Relaxed structures: Si3Ge5

The amount of Ga in Si3Ge5 was varied, by putting it in place of one Si atom in cells of 32 and 16 atoms. In each cell the atoms and the lattice relaxed.

Ga substituting for Si in Si3Ge5 (P-43m), 8.33% Ga, relaxed in PBEsol (GPAW):
{"group": "I-42m", "cell": {"a": 11.186, "c": 11.203}, "sites": [["Ga", "2a", 0, 0, 0], ["Ge", "8i", 0.123, 0.123, 0.6269], ["Ge", "8i", 0.1245, 0.1245, 0.1281], ["Ge", "8i", 0.2498, 0.2498, 0.5014], ["Ge", "16j", 0.1227, 0.3757, 0.8744], ["Si", "2b", 0, 0, 0.5], ["Si", "4c", 0, 0.5, 0], ["Si", "16j", 0.0015, 0.2506, 0.2508]]}

Ga substituting for Si in Si3Ge5 (P-43m), 16.7% Ga, relaxed in PBEsol (GPAW):
{"group": "I-4m2", "cell": {"a": 7.92, "c": 11.23}, "sites": [["Ga", "2d", 0, 0.5, 0.75], ["Ge", "4e", 0, 0, 0.2521], ["Ge", "8i", 0, 0.2521, 0.1236], ["Ge", "8i", 0, 0.2527, 0.6227], ["Si", "2c", 0, 0.5, 0.25], ["Si", "8g", 0.2484, 0.2484, 0.5]]}
